Relaxed structures: Ba3GeO5

In Ba3GeO5, one Ge atom in 4 was replaced by Al, Ga or In. All runs used one cell of 36 atoms, in which the atoms and the lattice relaxed.

Al substituting for Ge in Ba3GeO5 (P-43m), 1 in 4, spin-polarized, relaxed in r2SCAN:
{"group": "I-43m", "cell": {"a": 11.102}, "sites": [["Al", "2a", 0, 0, 0], ["Ba", "24g", 0.0017, 0.2472, 0.7528], ["Ge", "6b", 0, 0, 0.5], ["O", "8c", 0.0928, 0.0928, 0.9072], ["O", "8c", 0.2472, 0.2472, 0.2472], ["O", "24g", 0.0918, 0.0918, 0.4082]]}

Al substituting for Ge in Ba3GeO5 (P-43m), 1 in 4, spin-polarized, relaxed in PBEsol:
{"group": "I-43m", "cell": {"a": 11.014}, "sites": [["Al", "2a", 0, 0, 0], ["Ba", "24g", 0.0017, 0.2472, 0.7528], ["Ge", "6b", 0, 0, 0.5], ["O", "8c", 0.0938, 0.0938, 0.9062], ["O", "8c", 0.2473, 0.2473, 0.2473], ["O", "24g", 0.0929, 0.0929, 0.407]]}

Ga substituting for Ge in Ba3GeO5 (P-43m), 1 in 4, spin-polarized, relaxed in r2SCAN:
{"group": "I-43m", "cell": {"a": 11.128}, "sites": [["Ba", "24g", 0.0012, 0.2482, 0.7518], ["Ga", "2a", 0, 0, 0], ["Ge", "6b", 0, 0, 0.5], ["O", "8c", 0.0965, 0.0965, 0.9035], ["O", "8c", 0.2467, 0.2467, 0.2467], ["O", "24g", 0.0916, 0.4084, 0.5916]]}

Ga substituting for Ge in Ba3GeO5 (P-43m), 1 in 4, spin-polarized, relaxed in PBEsol:
{"group": "I-43m", "cell": {"a": 11.039}, "sites": [["Ba", "24g", 0.0013, 0.2482, 0.7518], ["Ga", "2a", 0, 0, 0], ["Ge", "6b", 0, 0, 0.5], ["O", "8c", 0.0975, 0.0975, 0.9025], ["O", "8c", 0.2465, 0.2465, 0.2465], ["O", "24g", 0.0927, 0.0927, 0.4071]]}

In substituting for Ge in Ba3GeO5 (P-43m), 1 in 4, spin-polarized, relaxed in r2SCAN:
{"group": "I-43m", "cell": {"a": 11.201}, "sites": [["Ba", "24g", 0.0009, 0.2509, 0.7491], ["Ge", "6b", 0, 0, 0.5], ["In", "2a", 0, 0, 0], ["O", "8c", 0.1055, 0.1055, 0.8945], ["O", "8c", 0.2422, 0.2422, 0.2422], ["O", "24g", 0.091, 0.091, 0.4088]]}

In substituting for Ge in Ba3GeO5 (P-43m), 1 in 4, spin-polarized, relaxed in PBEsol:
{"group": "I-43m", "cell": {"a": 11.109}, "sites": [["Ba", "24g", 0.0006, 0.2508, 0.7492], ["Ge", "6b", 0, 0, 0.5], ["In", "2a", 0, 0, 0], ["O", "8c", 0.1064, 0.1064, 0.8936], ["O", "8c", 0.2415, 0.2415, 0.2415], ["O", "24g", 0.0921, 0.0921, 0.4076]]}

In substituting for Ge in Ba3GeO5 (P-43m), 1 in 4, spin-polarized, relaxed in r2SCAN+D3(BJ)-ATM:
{"group": "I-43m", "cell": {"a": 11.169}, "sites": [["Ba", "24g", 0.001, 0.251, 0.749], ["Ge", "6b", 0, 0, 0.5], ["In", "2a", 0, 0, 0], ["O", "8c", 0.1056, 0.1056, 0.8944], ["O", "8c", 0.2424, 0.2424, 0.2424], ["O", "24g", 0.0911, 0.0911, 0.4086]]}
